Relaxed structures: Hf4ZrS8Te2

Sheets with different numbers of layers were taken from layered Hf4ZrS8Te2, stacked as in the bulk. Each sheet stands free in vacuum, and its atoms and in-plane lattice relaxed.

Hf4ZrS8Te2 (C2/m), relaxed in rVV10 (our DFT code):
{"group": "C2/m", "cell": {"a": 22.443, "b": 3.735, "c": 9.286, "beta": 103.92}, "sites": [["Hf", "4i", 0.0922, 0.5, 0.289], ["Hf", "4i", 0.1945, 0, 0.0809], ["S", "4i", 0.02, 0.5, 0.7025], ["S", "4i", 0.0816, 0, 0.0908], ["S", "4i", 0.1128, 0, 0.4871], ["S", "4i", 0.1852, 0.5, 0.8943], ["Te", "4i", 0.2255, 0.5, 0.3283], ["Zr", "2c", 0, 0, 0.5]]}

Hf4ZrS8Te2 (C2/m), relaxed in r2SCAN+D3(BJ) (our DFT code):
{"group": "C2/m", "cell": {"a": 22.354, "b": 3.707, "c": 9.257, "beta": 102.9}, "sites": [["Hf", "4i", 0.0939, 0.5, 0.2917], ["Hf", "4i", 0.1963, 0, 0.0854], ["S", "4i", 0.0179, 0.5, 0.6992], ["S", "4i", 0.0839, 0, 0.0966], ["S", "4i", 0.1123, 0, 0.4869], ["S", "4i", 0.1861, 0.5, 0.8999], ["Te", "4i", 0.225, 0.5, 0.3276], ["Zr", "2c", 0, 0, 0.5]]}

A sheet of Hf4ZrS8Te2 (C2/m), 1 layer, relaxed in HSE06+D3 (VASP):
15
Lattice="16.0291 -0.0161 0 -0.4243 3.6797 0 0 0 16.4865" pbc="T T F"
Te 8.434 2.837 6.224
S 5.397 0.622 6.73
S 11.92 1.374 6.906
S 2.028 2.098 6.866
S 14.752 3.565 7.022
Hf 6.256 2.586 8.106
Zr 3.355 0.387 8.243
Hf 9.707 1.119 8.159
Hf 12.608 3.318 8.328
Hf 0.03 1.868 8.381
S 7.563 0.872 9.465
S 4.258 2.355 9.62
S 10.395 3.063 9.58
S 1.313 0.151 9.756
Te 13.881 1.6 10.263

A sheet of Hf4ZrS8Te2 (C2/m), 1 layer, relaxed in rVV10 (our DFT code):
15
Lattice="16.2528 -0.0077 0 -0.4283 3.7141 0 0 0 16.4865" pbc="T T F"
Te 8.546 2.867 6.199
S 5.474 0.631 6.717
S 2.067 2.12 6.837
S 12.072 1.392 6.878
S 14.959 3.607 6.988
Hf 6.332 2.612 8.124
Zr 3.402 0.392 8.243
Hf 9.839 1.135 8.185
Hf 12.79 3.356 8.302
Hf 0.044 1.887 8.362
S 7.67 0.884 9.498
S 4.309 2.379 9.649
S 10.557 3.099 9.609
S 1.331 0.153 9.77
Te 14.083 1.624 10.288

A sheet of Hf4ZrS8Te2 (C2/m), 1 layer, relaxed in r2SCAN+D3(BJ) (our DFT code):
15
Lattice="16.1039 -0.0126 0 -0.4255 3.6899 0 0 0 16.4865" pbc="T T F"
Te 8.472 2.846 6.216
S 5.418 0.625 6.724
S 11.976 1.381 6.905
S 2.037 2.104 6.866
S 14.822 3.579 7.026
Hf 6.282 2.594 8.102
Zr 3.371 0.389 8.243
Hf 9.753 1.125 8.158
Hf 12.668 3.33 8.329
Hf 0.034 1.873 8.385
S 7.598 0.876 9.46
S 4.28 2.363 9.62
S 10.444 3.074 9.581
S 1.324 0.153 9.762
Te 13.948 1.608 10.27

A sheet of Hf4ZrS8Te2 (C2/m), 2 layers, relaxed in HSE06+D3 (VASP):
30
Lattice="16.039 -0.0132 0 -0.4239 3.6764 0 0 0 22.73" pbc="T T F"
Te 8.415 2.833 6.131
S 11.902 1.372 6.634
S 5.47 0.631 6.704
S 2.158 2.111 6.737
S 14.834 3.573 6.743
Hf 9.755 1.125 8.022
Hf 12.661 3.323 8.008
Hf 0.082 1.872 8.125
Hf 6.311 2.59 8.092
Zr 3.411 0.393 8.179
S 7.662 0.883 9.419
S 10.512 3.075 9.391
S 1.294 0.149 9.561
S 4.29 2.357 9.582
Te 13.905 1.603 9.936
Te 15.139 3.608 12.794
S 8.715 2.867 13.148
S 12.136 1.399 13.169
S 5.768 0.665 13.311
S 2.493 2.15 13.339
Zr 10.018 1.155 14.551
Hf 6.694 2.635 14.638
Hf 12.924 3.353 14.605
Hf 3.674 0.424 14.708
Hf 0.344 1.902 14.722
S 7.959 0.918 16.026
S 14.21 1.638 15.987
S 10.848 3.113 15.993
S 1.527 0.176 16.096
Te 4.59 2.392 16.599

A sheet of Hf4ZrS8Te2 (C2/m), 2 layers, relaxed in rVV10 (our DFT code):
30
Lattice="16.2773 -0.0036 0 -0.428 3.7116 0 0 0 22.73" pbc="T T F"
Te 8.526 2.864 6.274
S 12.054 1.39 6.668
S 15.103 3.622 6.766
S 5.6 0.646 6.899
S 2.281 2.143 6.853
Hf 12.884 3.366 8.007
Hf 9.926 1.144 8.192
Hf 0.138 1.896 8.172
Hf 6.425 2.621 8.329
Zr 3.498 0.403 8.364
S 10.751 3.12 9.527
S 1.311 0.151 9.678
S 7.837 0.904 9.651
S 4.369 2.384 9.816
Te 14.134 1.63 9.982
Te 15.345 3.65 12.748
S 8.833 2.899 12.914
S 5.792 0.668 13.079
S 12.319 1.42 13.052
S 2.451 2.163 13.203
Zr 10.132 1.168 14.366
Hf 6.777 2.662 14.401
Hf 3.704 0.427 14.538
Hf 13.064 3.387 14.558
Hf 0.318 1.917 14.723
S 8.03 0.926 15.83
S 10.921 3.14 15.877
S 14.376 1.658 15.964
S 1.576 0.182 16.062
Te 4.676 2.42 16.456

A sheet of Hf4ZrS8Te2 (C2/m), 2 layers, relaxed in r2SCAN+D3(BJ) (our DFT code):
30
Lattice="16.1227 -0.0086 0 -0.4251 3.6863 0 0 0 22.73" pbc="T T F"
Te 8.449 2.842 6.244
S 11.952 1.378 6.683
S 5.523 0.637 6.841
S 2.217 2.123 6.833
S 14.936 3.59 6.786
Hf 12.742 3.337 8.035
Hf 9.82 1.132 8.127
Hf 0.107 1.88 8.172
Hf 6.357 2.601 8.238
Zr 3.448 0.398 8.303
S 10.608 3.091 9.474
S 1.297 0.15 9.635
S 7.735 0.892 9.554
S 4.323 2.366 9.719
Te 13.991 1.613 9.962
Te 15.207 3.621 12.768
S 8.752 2.877 13.011
S 12.203 1.407 13.095
S 5.765 0.665 13.176
S 2.467 2.152 13.256
Zr 10.052 1.159 14.427
Hf 6.717 2.642 14.492
Hf 3.68 0.424 14.603
Hf 12.967 3.363 14.558
Hf 0.332 1.906 14.695
S 7.977 0.92 15.889
S 14.262 1.644 15.943
S 10.857 3.12 15.897
S 1.548 0.178 16.047
Te 4.626 2.401 16.486
